Monoclinic InCuSnS3 from first principles

InCuSnS3 was modelled from YCuSnS3 (P21/m) by replacing Y by In.

PBEsol: plane-wave DFT (our DFT code), gave the structure
HSE06: hybrid DFT (our DFT code), relaxed for itself
SevenNet-l3i5: machine-learned potential, relaxed for itself
r2SCAN: meta-GGA DFT (our DFT code), relaxed for itself

Computing times, on virtual CPUs of a shared AMD EPYC server
Method | k-points | One run
PBEsol (our DFT code) | 7×3×4 | 39 s on 1 CPU
r2SCAN (our DFT code) | 7×3×4 | 54 s on 1 CPU
HSEsol (VASP) | 4×2×3 | not given
HSE06 (our DFT code) | 4×2×3 | 75 s on 1 CPU
SevenNet-l3i5 | n/a | under 1 s on 1 CPU
One run is the wall time to compute the 12-atom cell from scratch, at fixed geometry with those k-points, plus any analysis of its bands, orbitals and charges, which differs between methods. Semilocal runs correct the energies, forces and stresses of HSE06 (our DFT code) for a coarse k-mesh, and a single run's time leaves them out.

The formation energy's elemental references include the S8 molecule. The HSE06 k-mesh is coarse, which can put its gap about 0.05 eV off.

data_InCuSnS3
_symmetry_space_group_name_H-M 'P21/m'
_symmetry_Int_Tables_number 11
_cell_length_a 3.899
_cell_length_b 10.221
_cell_length_c 6.246
_cell_angle_alpha 90
_cell_angle_beta 106.55
_cell_angle_gamma 90
loop_
_atom_site_label
_atom_site_fract_x
_atom_site_fract_y
_atom_site_fract_z
S1 0.12 0.75 0.1512
S2 0.6596 0.0584 0.2778
Cu1 0.4527 0.25 0.0972
In1 0 0 0
Sn1 0.1237 0.25 0.4927

Sn has 3 S at 2.66 to 2.74 Å.

Property | PBEsol | HSE06 | SevenNet-l3i5 | r2SCAN
Band gap (eV) | 0.56 | 1.54 | n/a | 0.95
Formation energy (eV/atom) | −0.418 | −0.439 | −0.372 | −0.489
Volume per atom (Å³) | 19.89 | 21.00 | 21.23 | 20.92
Bulk modulus (GPa) | 48 | n/a | 34 | 44
Harmonic-mean electron mass (m_e) | 0.745 | n/a | n/a | 0.642
Harmonic-mean hole mass (m_e) | 0.79 | 0.57 | n/a | 0.60

In PBEsol the gap is indirect; the valence edge is mainly S p and Cu d.

At 0 K, PBEsol finds no imaginary vibration at the zone centre, though SevenNet-l3i5 finds a vibration that is very soft or unstable.